Crystal record: GdCr6Ge6 (P6/mmm)

The starting structure is that of YCr6Ge6 (P6/mmm), with Y replaced by Gd.

Method
VASP relaxed the atoms and the lattice in PBE+U, with PBE PAW potentials (Cr_pv, Ge_d, Gd), a 520 eV cutoff, Gaussian smearing of 0.1 eV, U = 6 eV on Gd f and 6×6×3 k-points along the computed cell's own vectors. The spins are collinear and spin–orbit coupling is left out, so no moment has an orbital part. An atom's moment is the part within a sphere round it, so the atoms' moments needn't add up to the cell's. In a test, a search of spin orders like the one below ended with antiparallel spins for three in four known antiferromagnets, and with parallel ones for seven in eight ferromagnets.

Computing times, on virtual CPUs of a shared Intel Xeon server
Method | k-points | Work | Runs | Total CPU time
PBE+U (VASP) | 6×6×3 | 1 cell of 13 atoms, relaxed | 5 | 14 h
A total includes any relaxation, mostly from another method's geometry, and further runs for band edges, spin states, other properties or references, whose cells and meshes can differ.

The PBE+U formation energy is against the pure elements, each relaxed by the same method, and has no fitted corrections. In a test on known compounds, such values lay typically 0.05 eV per atom from measured enthalpies, and over 0.18 in one case of ten. It doesn't show whether the crystal is stable against other compounds.

Structure
The crystal is hexagonal (P6/mmm). Its 13-atom cell in POSCAR format:
GdCr6Ge6
1.0
5.1227 0 0
-2.5613 4.4364 0
0 0 8.3257
Cr Ge Gd
6 6 1
Direct
0.5 0.5 0.7491
0.5 0 0.7491
0 0.5 0.7491
0.5 0.5 0.2509
0.5 0 0.2509
0 0.5 0.2509
0.6667 0.3333 0
0.3333 0.6667 0
0.6667 0.3333 0.5
0.3333 0.6667 0.5
0 0 0.6531
0 0 0.3469
0 0 0

Spin moments in μB, in the same order of atoms:
PBE+U: −0.18 −0.18 −0.18 −0.18 −0.18 −0.18 0.00 0.00 0.00 0.00 0.00 0.00 6.90

Results
Net spin moment of the 13-atom cell: PBE+U gives 6.12 μB
Formation energy: PBE+U gives −0.168 eV/atom
Volume: PBE+U gives 14.55 Å³ per atom

In PBE+U the state given has antiparallel spins that don't cancel, and no gap or one of under 0.1 eV. Its spins started with sizes of 3 μB on Cr and 7 μB on Gd. The crystal was first relaxed from a start with the spin of Gd opposed to those of the 3d metals, and two other patterns of signs were then tried at that geometry. The first state is the one given. The nearest other had antiparallel spins that cancel, and lay 5 meV per atom of Gd above it. So small a difference leaves the true order open. The relaxation kept the symmetry of the atoms and their starting spins. Any distortions of under 0.02 Å were then averaged out.

Experiment
The measured lattice constant a is 5.1797 Å (Konyk et al., 2021), while PBE+U gives 5.123 Å. The measured lattice constant c is 8.2901 Å (Konyk et al., 2021), while PBE+U gives 8.326 Å.